Relaxed structures: Cd2Hg2ZnTe5

Biaxial strain was applied to Cd2Hg2ZnTe5 in the (0001) plane. Positive strain is tensile. Indices refer to the conventional cell of the ordered crystal (R3m). The atoms and the rest of the lattice relaxed, so that the only stress is the imposed one.

Cd2Hg2ZnTe5 (R3m), -0.75% biaxial strain in the (0001) plane, relaxed in PBE (VASP):
{"group": "R3m", "cell": {"a": 4.596, "c": 57.06}, "sites": [["Cd", "3a", 0, 0, 0.3989], ["Cd", "3a", 0, 0, 0.9974], ["Hg", "3a", 0, 0, 0.2019], ["Hg", "3a", 0, 0, 0.8003], ["Te", "3a", 0, 0, 0.1518], ["Te", "3a", 0, 0, 0.3487], ["Te", "3a", 0, 0, 0.5534], ["Te", "3a", 0, 0, 0.75], ["Te", "3a", 0, 0, 0.9473], ["Zn", "3a", 0, 0, 0.6003]]}

Cd2Hg2ZnTe5 (R3m), +0.75% biaxial strain in the (0001) plane, relaxed in PBE (VASP):
{"group": "R3m", "cell": {"a": 4.665, "c": 56.453}, "sites": [["Cd", "3a", 0, 0, 0.0022], ["Cd", "3a", 0, 0, 0.6008], ["Hg", "3a", 0, 0, 0.1994], ["Hg", "3a", 0, 0, 0.7977], ["Te", "3a", 0, 0, 0.053], ["Te", "3a", 0, 0, 0.2503], ["Te", "3a", 0, 0, 0.447], ["Te", "3a", 0, 0, 0.6516], ["Te", "3a", 0, 0, 0.8485], ["Zn", "3a", 0, 0, 0.3996]]}

Cd2Hg2ZnTe5 (R3m), +1.5% biaxial strain in the (0001) plane, relaxed in PBE (VASP):
{"group": "R3m", "cell": {"a": 4.7, "c": 56.155}, "sites": [["Cd", "3a", 0, 0, 0.002], ["Cd", "3a", 0, 0, 0.6006], ["Hg", "3a", 0, 0, 0.1992], ["Hg", "3a", 0, 0, 0.7976], ["Te", "3a", 0, 0, 0.0531], ["Te", "3a", 0, 0, 0.2505], ["Te", "3a", 0, 0, 0.4472], ["Te", "3a", 0, 0, 0.6517], ["Te", "3a", 0, 0, 0.8487], ["Zn", "3a", 0, 0, 0.3995]]}

Cd2Hg2ZnTe5 (R3m), +1.5% biaxial strain in the (0001) plane, other dimensions held, relaxed in PBE (VASP):
{"group": "R3m", "cell": {"a": 4.7, "c": 56.752}, "sites": [["Cd", "3a", 0, 0, 0.0021], ["Cd", "3a", 0, 0, 0.6007], ["Hg", "3a", 0, 0, 0.1993], ["Hg", "3a", 0, 0, 0.7977], ["Te", "3a", 0, 0, 0.0529], ["Te", "3a", 0, 0, 0.2503], ["Te", "3a", 0, 0, 0.4471], ["Te", "3a", 0, 0, 0.6515], ["Te", "3a", 0, 0, 0.8486], ["Zn", "3a", 0, 0, 0.3996]]}
